In2GaAlO6 (R-3)

The starting structure is that of Al2O3 (R-3), with 1/2 of the Al replaced by In and 1/4 of the Al replaced by Ga in one ordered arrangement.

We optimised the atoms and lattice with plane-wave PBEsol in VASP, keeping the symmetry. We then ran the hybrid HSE06@PBE (GPAW) on the result. For comparison we relaxed it with the machine-learned potential SevenNet-0+D3(BJ).

Computing times, on virtual CPUs of a shared server
Method | k-points | One run
PBEsol (VASP) | 6×6×6 | not given
HSE06@PBE (GPAW) | 3×3×3 | 2.8 min on 2 CPUs
SevenNet-0+D3(BJ) | n/a | under 1 s on 1 CPU
One run is the wall time to compute the 10-atom cell from scratch, at fixed geometry with those k-points, plus any analysis of its bands, orbitals and charges, which differs between methods.

In PBEsol, the valence edge lies off the points of symmetry and was only roughly located, which at times puts the hole mass 10% or more off.

The crystal is trigonal (R-3). Its primitive cell in fractional coordinates:
a, b, c = 5.345, 5.345, 5.345 Å; α, β, γ = 58.93°, 58.93°, 58.93°
O 0.7316 0.3643 0.1479
O 0.6357 0.8521 0.2684
O 0.8521 0.2684 0.6357
O 0.1479 0.7316 0.3643
O 0.3643 0.1479 0.7316
O 0.2684 0.6357 0.8521
Al 0.5 0.5 0.5
Ga 0 0 0
In 0.726 0.726 0.726
In 0.274 0.274 0.274

Al has 6 O at 1.92 Å; In has 6 O at 2.08 to 2.42 Å; Ga has 6 O at 2.00 Å.

At 0 K, PBEsol finds no imaginary vibration at the zone centre.

Band gap (eV): PBEsol gives 1.94, HSE06@PBE gives 3.56
Formation energy (eV/atom): PBEsol gives −2.028, SevenNet-0+D3(BJ) gives −2.020
Volume per atom (Å³): PBEsol gives 10.53, SevenNet-0+D3(BJ) gives 10.71
Mean static permittivity: PBEsol gives 23.3
Bulk modulus (GPa): PBEsol gives 158, SevenNet-0+D3(BJ) gives 150
Harmonic-mean electron mass (m_e): PBEsol gives 0.227
Harmonic-mean hole mass (m_e): PBEsol gives 1.43

In PBEsol the gap is nearly direct; the valence edge is mainly O p; the conduction edge is mainly In s and O s.